Relaxed structures: In3AlO6

Biaxial strain was applied to In3AlO6 in the (11-20) plane. Positive strain is tensile. The atoms and the rest of the lattice relaxed, so that the only stress is the imposed one.

In3AlO6 (R3), +0.5% biaxial strain in the (11-20) plane, relaxed in r2SCAN (VASP):
10
Lattice="4.0862 -2.8148 2.6534 0.3927 -5.6271 -0.0034 4.0879 -2.8178 -2.6593" pbc="T T T"
O 5.155 -6.473 -1.66
O 2.231 -5.585 -1.165
O 4.959 -3.509 -0.8
In 7.407 -9.729 -0.005
Al 5.576 -7.334 -0.006
In 3.072 -4.032 -0.007
In 1.223 -1.613 -0.003
O 3.787 -7.516 0.664
O 6.086 -5.763 0.977
O 3.338 -4.745 1.959

In3AlO6 (R3), +0.5% biaxial strain in the (11-20) plane, relaxed in PBEsol (VASP):
10
Lattice="4.0859 -2.8136 2.6544 0.3912 -5.6268 -0.0032 4.0876 -2.8165 -2.66" pbc="T T T"
O 5.155 -6.469 -1.665
O 2.233 -5.585 -1.167
O 4.96 -3.509 -0.797
In 7.406 -9.729 -0.005
Al 5.574 -7.33 -0.006
In 3.071 -4.031 -0.006
In 1.221 -1.611 -0.003
O 3.781 -7.516 0.665
O 6.087 -5.758 0.981
O 3.336 -4.747 1.959

In3AlO6 (R3), +1% biaxial strain in the (11-20) plane, relaxed in r2SCAN (VASP):
10
Lattice="4.1057 -2.8273 2.6395 0.3946 -5.6551 -0.0066 4.1091 -2.8333 -2.6511" pbc="T T T"
O 5.182 -6.507 -1.659
O 2.244 -5.613 -1.16
O 4.984 -3.527 -0.8
In 7.443 -9.771 -0.01
Al 5.603 -7.373 -0.011
In 3.086 -4.045 -0.013
In 1.227 -1.625 -0.007
O 3.808 -7.556 0.656
O 6.118 -5.791 0.966
O 3.354 -4.771 1.947

In3AlO6 (R3), +1% biaxial strain in the (11-20) plane, relaxed in PBEsol (VASP):
10
Lattice="4.1054 -2.8262 2.6404 0.3931 -5.6548 -0.0063 4.1087 -2.8319 -2.6515" pbc="T T T"
O 5.181 -6.503 -1.664
O 2.245 -5.613 -1.161
O 4.985 -3.527 -0.797
In 7.443 -9.771 -0.009
Al 5.6 -7.37 -0.011
In 3.085 -4.044 -0.013
In 1.225 -1.623 -0.006
O 3.801 -7.557 0.657
O 6.118 -5.786 0.97
O 3.352 -4.772 1.947

In3AlO6 (R3), +1.5% biaxial strain in the (11-20) plane, relaxed in r2SCAN (VASP):
10
Lattice="4.1253 -2.84 2.6258 0.3966 -5.6831 -0.0097 4.1302 -2.8487 -2.6428" pbc="T T T"
O 5.208 -6.541 -1.659
O 2.256 -5.641 -1.155
O 5.008 -3.544 -0.799
In 7.48 -9.813 -0.015
Al 5.629 -7.413 -0.017
In 3.1 -4.058 -0.019
In 1.23 -1.637 -0.01
O 3.829 -7.597 0.649
O 6.15 -5.819 0.955
O 3.37 -4.796 1.935

In3AlO6 (R3), +1.5% biaxial strain in the (11-20) plane, relaxed in PBEsol (VASP):
10
Lattice="4.125 -2.8389 2.6267 0.3951 -5.6828 -0.0092 4.1298 -2.8472 -2.6429" pbc="T T T"
O 5.208 -6.536 -1.663
O 2.257 -5.64 -1.155
O 5.009 -3.544 -0.796
In 7.48 -9.812 -0.014
Al 5.627 -7.41 -0.016
In 3.1 -4.057 -0.019
In 1.229 -1.635 -0.01
O 3.822 -7.597 0.65
O 6.15 -5.814 0.959
O 3.368 -4.798 1.936

In3AlO6 (R3), +1.5% biaxial strain in the (11-20) plane, other dimensions held, relaxed in r2SCAN (VASP):
10
Lattice="4.1277 -2.8443 2.6668 0.3966 -5.6831 0 4.1277 -2.8443 -2.6668" pbc="T T T"
O 5.206 -6.542 -1.664
O 2.257 -5.64 -1.163
O 5.007 -3.547 -0.797
In 7.476 -9.816 0.005
Al 5.631 -7.409 0
In 3.097 -4.061 -0.005
In 1.231 -1.629 -0.004
O 3.828 -7.597 0.677
O 6.154 -5.821 0.986
O 3.372 -4.797 1.966

In3AlO6 (R3), +1.5% biaxial strain in the (11-20) plane, other dimensions held, relaxed in PBEsol (VASP):
10
Lattice="4.1274 -2.8431 2.6676 0.3951 -5.6828 0 4.1274 -2.8431 -2.6676" pbc="T T T"
O 5.205 -6.537 -1.669
O 2.258 -5.639 -1.165
O 5.008 -3.547 -0.795
In 7.476 -9.815 0.005
Al 5.629 -7.406 0
In 3.096 -4.06 -0.005
In 1.23 -1.628 -0.004
O 3.821 -7.597 0.677
O 6.155 -5.816 0.99
O 3.37 -4.798 1.966
